Crystal record: TaZrN2 (P3m1)

TaZrN2 was built from TaNbN2 (P3m1; itself made from TaN by substitution) by replacing Nb by Zr.

Method
Structure relaxed by PBE in the program VASP. Relaxed separately: the machine-learned potential MACE-MPA-0.

Computing times, on virtual CPUs of a shared server
Method | k-points | One run
PBE (VASP) | 14×14×6 | 82 s on 1 CPU
r2SCAN+rVV10 (VASP) | 14×14×6 | 3 min on 2 CPUs
MACE-MPA-0 | n/a | under 1 s on 1 CPU
One run is the wall time to compute the 4-atom cell from scratch, at fixed geometry with those k-points, plus any analysis of its bands, orbitals and charges, which differs between methods.

A machine-learned potential finds that this structure, once disturbed, distorts and gains at least 11 meV per atom. The density of states is a broadened average over interpolated bands, and can be 20% or more from the value at the Fermi level itself. The Fermi velocity is from interpolated bands, which at times puts it 10 to 20% too low.

Properties
Property | Method and value
Formation energy (eV/atom) | PBE gives −0.972, MACE-MPA-0 gives −1.093
Volume per atom (Å³) | PBE gives 14.26, MACE-MPA-0 gives 13.70
Bulk modulus (GPa) | MACE-MPA-0 gives 174
Density of states at E_F (states/eV per atom) | PBE gives 0.71
Mean Fermi velocity (10⁵ m/s) | PBE gives 2.9

It has no band gap in PBE, and the states at the Fermi level are mainly Zr d and Ta d.

Stability
At 0 K, MACE-MPA-0 finds it unstable, with imaginary vibration in a supercell of 16 atoms (down to 59i cm⁻¹).

Structure
The crystal is trigonal (P3m1). Its primitive cell in fractional coordinates:
a, b, c = 3.322, 3.322, 5.967 Å; α, β, γ = 90°, 90°, 120°
N 0.3333 0.6667 0.3501
N 0.6667 0.3333 0.8776
Zr 0.6667 0.3333 0.5242
Ta 0.3333 0.6667 0.0181